Relaxed structures: GaAlP2

Films of GaAlP2 with (001) faces were cut to different thicknesses. Each has the bulk's composition, and bare surfaces. Indices refer to the conventional cell of the ordered crystal (P21/m). On the hexagonal axes of the simpler crystal in which Al and Ga aren't told apart, (001) is of the type {0001}. The in-plane lattice was held at the bulk's, and all atoms relaxed.

GaAlP2 (P21/m), relaxed in HSE06:
{"group": "P2_1/m", "cell": {"a": 6.677, "b": 3.857, "c": 6.833, "beta": 109.0}, "sites": [["Al", "2e", 0.1822, 0.75, 0.2977], ["Ga", "2e", 0.3122, 0.75, 0.6886], ["P", "2e", 0.195, 0.25, 0.8286], ["P", "2e", 0.3089, 0.25, 0.1699]]}

GaAlP2 (P21/m), relaxed in r2SCAN+D4:
{"group": "P2_1/m", "cell": {"a": 6.644, "b": 3.838, "c": 6.799, "beta": 109.0}, "sites": [["Al", "2e", 0.1825, 0.75, 0.2983], ["Ga", "2e", 0.3119, 0.75, 0.6876], ["P", "2e", 0.1951, 0.25, 0.8273], ["P", "2e", 0.3099, 0.25, 0.1709]]}

The (001) surface of GaAlP2 (P21/m), 6.4 Å film, relaxed in HSE06:
8
Lattice="6.6772 0 0 0 3.8571 0 0 0 17.0163" pbc="T T F"
P 3.028 2.893 4.659
Al 4.153 0.964 5.155
Ga 0.819 2.893 5.271
P 6.369 0.964 5.778
P 2.538 2.893 11.238
Ga 1.411 0.964 11.746
Al 4.754 2.893 11.861
P 5.879 0.964 12.358

The (001) surface of GaAlP2 (P21/m), 6.4 Å film, relaxed in PBEsol:
8
Lattice="6.649 0 0 0 3.8409 0 0 0 17.0163" pbc="T T F"
P 3.011 2.881 4.565
Al 4.14 0.96 5.11
Ga 0.819 2.881 5.229
P 6.351 0.96 5.78
P 2.518 2.881 11.236
Ga 1.401 0.96 11.787
Al 4.729 2.881 11.906
P 5.858 0.96 12.452

The (001) surface of GaAlP2 (P21/m), 6.4 Å film, relaxed in r2SCAN:
8
Lattice="6.6683 0 0 0 3.8556 0 0 0 17.0163" pbc="T T F"
P 3.022 2.892 4.682
Al 4.146 0.964 5.163
Ga 0.817 2.892 5.268
P 6.366 0.964 5.756
P 2.529 2.892 11.261
Ga 1.409 0.964 11.749
Al 4.75 2.892 11.853
P 5.873 0.964 12.334

The (001) surface of GaAlP2 (P21/m), 12.9 Å film, relaxed in HSE06:
16
Lattice="6.6772 0 0 0 3.8571 0 0 0 23.4567" pbc="T T F"
P 0.364 0.964 5.971
Ga 1.5 2.893 6.554
P 3.733 2.893 7.393
Al 5.217 0.964 7.514
P 2.909 2.893 9.47
P 6.034 0.964 9.725
Ga 1.712 0.964 10.255
Al 4.999 2.893 10.676
Al 1.684 0.964 12.781
Ga 4.971 2.893 13.201
P 0.649 2.893 13.731
P 3.774 0.964 13.987
Al 1.466 2.893 15.943
P 2.95 0.964 16.064
Ga 5.183 0.964 16.903
P 6.319 2.893 17.486

The (001) surface of GaAlP2 (P21/m), 12.9 Å film, relaxed in PBEsol:
16
Lattice="6.649 0 0 0 3.8409 0 0 0 23.4567" pbc="T T F"
P 0.385 0.96 6.002
Ga 1.508 2.881 6.612
P 3.747 2.881 7.396
Al 5.22 0.96 7.544
P 2.897 2.881 9.469
P 6.019 0.96 9.761
Ga 1.718 0.96 10.248
Al 4.97 2.881 10.701
Al 1.685 0.96 12.756
Ga 4.937 2.881 13.209
P 0.636 2.881 13.695
P 3.757 0.96 13.987
Al 1.435 2.881 15.913
P 2.908 0.96 16.061
Ga 5.146 0.96 16.844
P 6.27 2.881 17.455

The (001) surface of GaAlP2 (P21/m), 12.9 Å film, relaxed in r2SCAN:
16
Lattice="6.6683 0 0 0 3.8556 0 0 0 23.4567" pbc="T T F"
P 0.382 0.964 5.991
Ga 1.51 2.892 6.565
P 3.738 2.892 7.392
Al 5.219 0.964 7.522
P 2.896 2.892 9.475
P 6.033 0.964 9.738
Ga 1.714 0.964 10.266
Al 4.99 2.892 10.677
Al 1.684 0.964 12.78
Ga 4.96 2.892 13.191
P 0.641 2.892 13.719
P 3.778 0.964 13.981
Al 1.455 2.892 15.935
P 2.936 0.964 16.065
Ga 5.164 0.964 16.892
P 6.292 2.892 17.466

The (001) surface of GaAlP2 (P21/m), 12.9 Å film, relaxed in r2SCAN+D4:
16
Lattice="6.6442 0 0 0 3.8379 0 0 0 23.4567" pbc="T T F"
P 0.379 0.959 6
Ga 1.506 2.878 6.581
P 3.727 2.878 7.403
Al 5.203 0.959 7.533
P 2.886 2.878 9.483
P 6.014 0.959 9.745
Ga 1.708 0.959 10.269
Al 4.972 2.878 10.684
Al 1.678 0.959 12.773
Ga 4.942 2.878 13.188
P 0.636 2.878 13.712
P 3.764 0.959 13.974
Al 1.447 2.878 15.924
P 2.923 0.959 16.053
Ga 5.144 0.959 16.876
P 6.271 2.878 17.457

The (001) surface of GaAlP2 (P21/m), 19.3 Å film, relaxed in HSE06:
24
Lattice="6.6772 0 0 0 3.8571 0 0 0 29.8972" pbc="T T F"
P 0.313 0.964 5.902
Ga 1.443 2.893 6.508
P 3.669 2.893 7.388
Al 5.174 0.964 7.463
P 2.887 2.893 9.488
P 6.046 0.964 9.65
Ga 1.696 0.964 10.324
Al 5.016 2.893 10.579
Al 1.702 0.964 12.92
Ga 4.97 2.893 13.049
P 0.573 2.893 13.768
P 3.877 0.964 13.922
P 0.583 2.893 15.975
P 3.887 0.964 16.129
Ga 6.167 0.964 16.848
Al 2.757 2.893 16.978
Al 6.12 0.964 19.318
Ga 2.763 2.893 19.573
P 5.09 2.893 20.247
P 1.573 0.964 20.409
Al 5.963 2.893 22.434
P 0.791 0.964 22.509
Ga 3.016 0.964 23.389
P 4.146 2.893 23.995

The (001) surface of GaAlP2 (P21/m), 19.3 Å film, relaxed in PBEsol:
24
Lattice="6.649 0 0 0 3.8409 0 0 0 29.8972" pbc="T T F"
P 0.329 0.96 5.939
Ga 1.444 2.881 6.576
P 3.671 2.881 7.404
Al 5.167 0.96 7.497
P 2.866 2.881 9.502
P 6.025 0.96 9.689
Ga 1.693 0.96 10.331
Al 4.985 2.881 10.612
Al 1.699 0.96 12.905
Ga 4.939 2.881 13.068
P 0.565 2.881 13.749
P 3.859 0.96 13.933
P 0.582 2.881 15.964
P 3.875 0.96 16.148
Ga 6.151 0.96 16.829
Al 2.741 2.881 16.992
Al 6.105 0.96 19.285
Ga 2.748 2.881 19.567
P 5.065 2.881 20.208
P 1.574 0.96 20.395
Al 5.922 2.881 22.4
P 0.769 0.96 22.493
Ga 2.997 0.96 23.321
P 4.111 2.881 23.958

The (001) surface of GaAlP2 (P21/m), 19.3 Å film, relaxed in r2SCAN:
24
Lattice="6.6683 0 0 0 3.8556 0 0 0 29.8972" pbc="T T F"
P 0.334 0.964 5.929
Ga 1.455 2.892 6.526
P 3.675 2.892 7.393
Al 5.177 0.964 7.476
P 2.876 2.892 9.5
P 6.044 0.964 9.668
Ga 1.696 0.964 10.337
Al 5.009 2.892 10.589
Al 1.701 0.964 12.921
Ga 4.962 2.892 13.048
P 0.569 2.892 13.762
P 3.877 0.964 13.919
P 0.576 2.892 15.978
P 3.885 0.964 16.135
Ga 6.159 0.964 16.849
Al 2.752 2.892 16.977
Al 6.113 0.964 19.308
Ga 2.758 2.892 19.56
P 5.078 2.892 20.229
P 1.578 0.964 20.397
Al 5.945 2.892 22.421
P 0.779 0.964 22.504
Ga 2.998 0.964 23.371
P 4.119 2.892 23.968

The (001) surface of GaAlP2 (P21/m), 19.3 Å film, relaxed in r2SCAN+D4:
24
Lattice="6.6442 0 0 0 3.8379 0 0 0 29.8972" pbc="T T F"
P 0.32 0.959 5.945
Ga 1.442 2.878 6.549
P 3.653 2.878 7.416
Al 5.153 0.959 7.497
P 2.858 2.878 9.519
P 6.02 0.959 9.684
Ga 1.685 0.959 10.352
Al 4.985 2.878 10.605
Al 1.694 0.959 12.922
Ga 4.941 2.878 13.055
P 0.564 2.878 13.762
P 3.86 0.959 13.924
P 0.577 2.878 15.973
P 3.873 0.959 16.135
Ga 6.14 0.959 16.842
Al 2.743 2.878 16.975
Al 6.096 0.959 19.292
Ga 2.753 2.878 19.545
P 5.061 2.878 20.213
P 1.579 0.959 20.378
Al 5.928 2.878 22.4
P 0.784 0.959 22.481
Ga 2.995 0.959 23.348
P 4.117 2.878 23.952
